Crystal record: C24H10F24N10Ir2 (P-1)

This crystal was built from C24H10F24N10Rh2 (P-1) by replacing Rh by Ir.

rVV10: plane-wave DFT (our DFT code), gave the structure
HSE06: hybrid DFT (our DFT code), at the rVV10 geometry

Computing times, on virtual CPUs of a shared AMD EPYC server
Method | k-points | One run
rVV10 (our DFT code) | 3×3×2 | 1.8 min on 4 CPUs
r2SCAN+rVV10 (our DFT code) | 3×3×2 | 33 s on 4 CPUs
rMGGAC (VASP) | 3×3×2 | not given
DD-r2SCANH (our DFT code) | 2×2×1 | 3 min on 4 CPUs
HSE06 (our DFT code) | 2×2×2 | 2.3 min on 4 CPUs
One run is the wall time to compute the 70-atom cell from scratch, at fixed geometry with those k-points, plus any analysis of its bands, orbitals and charges, which differs between methods. One run of DD-r2SCANH (our DFT code) leaves out the run for its permittivity. Semilocal runs correct the energies, forces and stresses of HSE06 (our DFT code) for a coarse k-mesh, and a single run's time leaves them out.

Spin-orbit coupling is left out of the properties listed below, though the crystal holds Ir. The formation energy's elemental references include diamond-cubic C. The HSE06 k-mesh is coarse, which can put its gap about 0.05 eV off.

The crystal is triclinic (P-1). Its primitive cell in extended XYZ format, in Å:
70
Lattice="9.3009 0.0263 0.0843 -0.3956 9.2741 0.0702 -2.2197 -3.6311 9.7339" pbc="T T T"
H 5.518 3.021 5.458
H 1.167 2.648 4.431
H 7.757 5.718 3.21
H -1.071 -0.049 6.679
H 9.01 1.339 0.469
H -2.324 4.331 9.42
H 7.699 0.372 1.219
H -1.013 5.297 8.669
H 7.605 2.151 1.202
H -0.919 3.518 8.686
C 5.074 1.001 6.291
C 1.612 4.668 3.597
C 2.162 4.2 5.687
C 4.524 1.469 4.201
C 5.015 -2.41 9.097
C 1.67 8.079 0.791
C 6.361 6.125 4.902
C 0.325 -0.455 4.986
C 0.941 -0.926 7.055
C 5.745 6.595 2.834
C 5.123 2.023 5.337
C 1.562 3.646 4.552
C 7.085 5.719 6.134
C -0.4 -0.049 3.754
C 5.505 1.021 7.721
C 1.181 4.648 2.167
C 6.8 6.06 3.577
C -0.115 -0.39 6.311
C 2.347 3.583 7.034
C 4.338 2.086 2.854
C 1.014 -1.169 8.528
C 5.671 6.838 1.36
C 7.926 1.27 0.635
C -1.241 4.4 9.254
N 4.506 -2.413 8.057
N 2.179 8.082 1.832
N 2.544 5.473 5.429
N 4.142 0.196 4.46
N 1.951 -1.273 6.224
N 4.735 6.942 3.664
N 4.489 -0.094 5.755
N 2.196 5.764 4.134
N 5.112 6.649 4.95
N 1.574 -0.98 4.939
F 6.975 6.639 7.14
F -0.289 -0.97 2.749
F 4.469 0.826 8.583
F 2.216 4.843 1.305
F 6.427 0.032 8.003
F 0.258 5.637 1.885
F 6.619 4.533 6.659
F 0.067 1.136 3.229
F 6.099 2.207 8.034
F 0.587 3.462 1.854
F -0.884 5.51 5.8
F 7.569 0.159 4.088
F -0.22 -0.998 9.095
F 6.906 6.667 0.794
F 3.61 3.756 7.524
F 3.076 1.914 2.364
F 1.88 -0.33 9.164
F 4.806 5.999 0.724
F 1.494 4.116 7.967
F 5.192 1.554 1.921
F 1.417 -2.447 8.814
F 5.269 8.116 1.074
F 2.096 2.24 6.984
F 4.589 3.43 2.904
Ir 3.863 -2.061 6.054
Ir 2.822 7.73 3.834

Method | Band gap (eV) | Formation energy (eV/atom) | Volume per atom (Å³) | Bulk modulus (GPa)
rVV10 | 2.86 | −0.738 | 12.06 | 11
HSE06 | 4.30 | n/a | n/a | n/a

In rVV10 the gap is direct; the valence edge is mainly Ir d; the conduction edge is mainly N p and C p. The hybrid DD-r2SCANH in our DFT code disagrees on the band gap, giving 6.44 eV.

At 0 K, rVV10 finds no imaginary vibration at the zone centre.